Relaxed structures: Hf3Zr2CN4

Films of Hf3Zr2CN4 with (110) faces were cut to different thicknesses. Each has the bulk's composition, and bare surfaces. Indices refer to the conventional cell of the ordered crystal (I4/mmm). The in-plane lattice was held at the bulk's, and all atoms relaxed.

The (110) surface of Hf3Zr2CN4 (I4/mmm), 4.5 Å film, relaxed in PBEsol:
20
Lattice="4.5439 0 0 -2.272 11.3681 0 0 0 15.272" pbc="T T F"
C 2.272 0 6.473
N 0 2.294 6.483
N 2.272 4.59 6.532
N 0 6.778 6.532
N 2.272 9.074 6.483
Hf 0 0 6.57
Zr 2.272 2.272 6.57
Hf 0 4.546 6.579
Hf 2.272 6.822 6.579
Zr 0 9.096 6.57
Hf 2.272 0 8.702
Zr 0 2.272 8.702
Hf 2.272 4.546 8.693
N 0 4.59 8.74
Hf 0 6.822 8.693
N 2.272 6.778 8.74
Zr 2.272 9.096 8.702
C 0 0 8.799
N 2.272 2.294 8.789
N 0 9.074 8.789

The (110) surface of Hf3Zr2CN4 (I4/mmm), 6.8 Å film, relaxed in PBEsol:
30
Lattice="4.5439 0 0 -2.272 11.3681 0 0 0 17.5439" pbc="T T F"
C 2.272 0 6.421
N 0 2.308 6.428
N 2.272 9.06 6.428
N 2.272 4.603 6.453
N 0 6.765 6.453
Hf 0 0 6.584
Zr 2.272 2.263 6.612
Zr 0 9.105 6.612
Hf 0 4.542 6.658
Hf 2.272 6.826 6.658
C 0 0 8.772
Hf 2.272 0 8.772
Zr 0 2.269 8.772
N 2.272 2.265 8.772
Hf 2.272 4.528 8.772
N 0 4.573 8.772
Hf 0 6.84 8.772
N 2.272 6.796 8.772
N 0 9.103 8.772
Zr 2.272 9.099 8.772
Zr 2.272 2.263 10.932
Hf 0 4.542 10.886
Hf 2.272 6.826 10.886
Zr 0 9.105 10.932
Hf 0 0 10.96
C 2.272 0 11.123
N 0 2.308 11.116
N 2.272 4.603 11.091
N 0 6.765 11.091
N 2.272 9.06 11.116

The (110) surface of Hf3Zr2CN4 (I4/mmm), 9.1 Å film, relaxed in PBEsol:
40
Lattice="4.5439 0 0 -2.272 11.3681 0 0 0 19.8159" pbc="T T F"
C 2.272 0 6.413
N 0 2.314 6.479
N 2.272 4.598 6.511
N 0 6.77 6.511
N 2.272 9.054 6.479
Hf 0 0 6.571
Zr 2.272 2.257 6.6
Zr 0 9.111 6.6
Hf 0 4.541 6.658
Hf 2.272 6.828 6.658
C 0 0 8.715
N 2.272 2.276 8.706
N 0 4.569 8.728
N 2.272 6.8 8.728
N 0 9.092 8.706
Hf 2.272 0 8.802
Zr 0 2.259 8.835
Hf 2.272 4.54 8.834
Hf 0 6.828 8.834
Zr 2.272 9.109 8.835
Hf 0 0 11.014
Zr 2.272 2.259 10.981
Hf 0 4.54 10.982
Hf 2.272 6.828 10.982
Zr 0 9.109 10.981
C 2.272 0 11.1
N 0 2.276 11.11
N 2.272 4.569 11.087
N 0 6.8 11.087
N 2.272 9.092 11.11
Hf 2.272 0 13.245
Zr 0 2.257 13.215
Hf 2.272 4.541 13.158
Hf 0 6.828 13.158
Zr 2.272 9.111 13.215
N 2.272 2.314 13.336
N 0 4.598 13.305
N 2.272 6.77 13.305
N 0 9.054 13.336
C 0 0 13.403
